Relaxed structures: PbBr2

Sheets with different numbers of (001) layers were taken from layered PbBr2, stacked as in the bulk. Each sheet stands free in vacuum, and its atoms and in-plane lattice relaxed.

PbBr2 (Pnma), relaxed in LDA (CP2K):
{"group": "Pnma", "cell": {"a": 7.317, "b": 4.318, "c": 12.549}, "sites": [["Br", "4c", 0.0861, 0.75, 0.3659], ["Br", "4c", 0.0866, 0.25, 0.1339], ["Pb", "4c", 0.25, 0.25, 0.4998]]}

A sheet of PbBr2 (Pnma), 1 layer, relaxed in r2SCAN+rVV10 (VASP):
6
Lattice="7.5678 0 0 0 4.3736 0 0 0 16.3883" pbc="T T F"
Br 3.152 1.093 6.509
Br 6.936 3.28 6.509
Pb 5.676 1.093 8.194
Pb 1.892 3.28 8.194
Br 0.632 1.093 9.88
Br 4.416 3.28 9.88

A sheet of PbBr2 (Pnma), 1 layer, relaxed in LDA (CP2K):
6
Lattice="7.368 0 0 0 4.2559 0 0 0 16.3883" pbc="T T F"
Br 3.07 1.064 6.503
Br 6.754 3.192 6.503
Pb 5.526 1.064 8.194
Pb 1.842 3.192 8.194
Br 0.614 1.064 9.885
Br 4.298 3.192 9.885

A sheet of PbBr2 (Pnma), 2 layers, relaxed in r2SCAN+rVV10 (VASP):
12
Lattice="7.5312 0 0 0 4.398 0 0 0 22.8742" pbc="T T F"
Br 3.127 1.099 6.488
Br 6.893 3.298 6.488
Pb 5.645 1.099 8.173
Pb 1.879 3.298 8.173
Br 0.641 1.099 9.855
Br 4.407 3.298 9.855
Br 4.407 1.099 13.02
Br 0.641 3.298 13.02
Pb 1.879 1.099 14.701
Pb 5.645 3.298 14.701
Br 6.893 1.099 16.386
Br 3.127 3.298 16.386

A sheet of PbBr2 (Pnma), 2 layers, relaxed in LDA (CP2K):
12
Lattice="7.3432 0 0 0 4.2847 0 0 0 22.8742" pbc="T T F"
Br 3.051 1.071 6.603
Br 6.723 3.214 6.603
Pb 5.504 1.071 8.29
Pb 1.832 3.214 8.29
Br 0.625 1.071 9.977
Br 4.296 3.214 9.977
Br 4.296 1.071 12.898
Br 0.625 3.214 12.898
Pb 1.832 1.071 14.584
Pb 5.504 3.214 14.584
Br 6.723 1.071 16.271
Br 3.051 3.214 16.271

A sheet of PbBr2 (Pnma), 3 layers, relaxed in rev-vdW-DF2 (Quantum ESPRESSO):
18
Lattice="7.545 0 0 0 4.4147 0 0 0 29.3601" pbc="T T F"
Br 3.128 1.104 6.39
Br 6.901 3.311 6.39
Pb 5.651 1.104 8.095
Pb 1.879 3.311 8.096
Br 0.639 1.104 9.8
Br 4.412 3.311 9.8
Br 4.414 1.104 12.975
Br 0.643 3.311 12.976
Pb 1.886 1.104 14.681
Pb 5.659 3.311 14.679
Br 6.902 1.104 16.384
Br 3.131 3.311 16.385
Br 3.133 1.104 19.56
Br 6.906 3.311 19.56
Pb 5.666 1.104 21.264
Pb 1.894 3.311 21.265
Br 0.644 1.104 22.97
Br 4.417 3.311 22.97

A sheet of PbBr2 (Pnma), 3 layers, relaxed in r2SCAN+rVV10 (VASP):
18
Lattice="7.52 0 0 0 4.4083 0 0 0 29.3601" pbc="T T F"
Br 3.118 1.102 6.474
Br 6.878 3.306 6.474
Pb 5.635 1.102 8.159
Pb 1.875 3.306 8.159
Br 0.643 1.102 9.841
Br 4.403 3.306 9.841
Br 4.403 1.102 13
Br 0.643 3.306 13
Pb 1.88 1.102 14.68
Pb 5.64 3.306 14.68
Br 6.877 1.102 16.361
Br 3.117 3.306 16.36
Br 3.117 1.102 19.519
Br 6.877 3.306 19.519
Pb 5.645 1.102 21.201
Pb 1.885 3.306 21.201
Br 0.642 1.102 22.886
Br 4.402 3.306 22.886

A sheet of PbBr2 (Pnma), 3 layers, relaxed in LDA (CP2K):
18
Lattice="7.3348 0 0 0 4.2957 0 0 0 29.3601" pbc="T T F"
Br 3.04 1.074 6.705
Br 6.706 3.222 6.705
Pb 5.493 1.074 8.39
Pb 1.825 3.222 8.389
Br 0.623 1.074 10.075
Br 4.29 3.222 10.075
Br 4.294 1.074 12.995
Br 0.625 3.222 12.994
Pb 1.834 1.074 14.679
Pb 5.501 3.222 14.681
Br 6.709 1.074 16.366
Br 3.04 3.222 16.365
Br 3.045 1.074 19.285
Br 6.711 3.222 19.285
Pb 5.509 1.074 20.971
Pb 1.842 3.222 20.97
Br 0.629 1.074 22.655
Br 4.295 3.222 22.656
